Computed properties of WRu2Pt (Amm2)

This crystal was derived from WMo2Pt (Amm2; itself made from Mo3Pt by substitution) by replacing Mo by Ru.

Method
VASP relaxed the cell in r2SCAN, with PBE PAW potentials (Ru_pv, W_sv, Pt), a 450 eV cutoff, Gaussian smearing of 0.1 eV. That geometry also served for the hybrid HSE06 (VASP). A copy was also relaxed with PBEsol (VASP) and the machine-learned potential PET-MAD-S 1.6.

Computing times, on virtual CPUs of a shared AMD EPYC server
Method | k-points | One run
r2SCAN (VASP) | 9×6×6 | not given
r2SCAN (GPAW) | 9×6×6 | 4.3 min on 8 CPUs
PBEsol (VASP) | 9×6×6 | not given
TPSS (VASP) | 9×6×6 | not given
HSE06 (VASP) | 8×6×6 | not given
HSE03 (VASP) | 8×6×6 | not given
PET-MAD-S 1.6 | n/a | under 1 s on 1 CPU
One run is the wall time to compute the 8-atom cell from scratch, at fixed geometry with those k-points, plus any analysis of its bands, orbitals and charges, which differs between methods. HSE06 (VASP) takes its exact exchange from every second k-point along each axis. HSE03 (VASP) takes its exact exchange from every second k-point along each axis.

HSE06 tends to make a metal's bands too wide and its moments too large, so a GGA is often nearer to measurement. The density of states is a broadened average over interpolated bands, and can be 20% or more from the value at the Fermi level itself.

Structure
data_WRu2Pt
_symmetry_space_group_name_H-M 'Amm2'
_symmetry_Int_Tables_number 38
_cell_length_a 3.841
_cell_length_b 7.789
_cell_length_c 7.806
_cell_angle_alpha 90
_cell_angle_beta 90
_cell_angle_gamma 90
loop_
_atom_site_label
_atom_site_fract_x
_atom_site_fract_y
_atom_site_fract_z
Ru1 0.5 0.2433 0.0005
Ru2 0 0 0.5077
Ru3 0.5 0 0.2395
W1 0.5 0 0.7281
W2 0 0 0.016
Pt1 0 0.2519 0.2539

Properties
Property | r2SCAN | HSE06 | PBEsol | PET-MAD-S 1.6
Formation energy (eV/atom) | −0.075 | n/a | −0.082 | −0.100
Volume per atom (Å³) | 14.60 | n/a | 14.33 | 14.48
Bulk modulus (GPa) | n/a | n/a | n/a | 281
Density of states at E_F (states/eV per atom) | 0.71 | 0.44 | 0.78 | n/a

It has no band gap in r2SCAN, and the states at the Fermi level are mainly Ru d. It has none in HSE06 or HSE03 either.

Stability
At 0 K, PET-MAD-S 1.6 finds no imaginary vibration in a supercell of 64 atoms.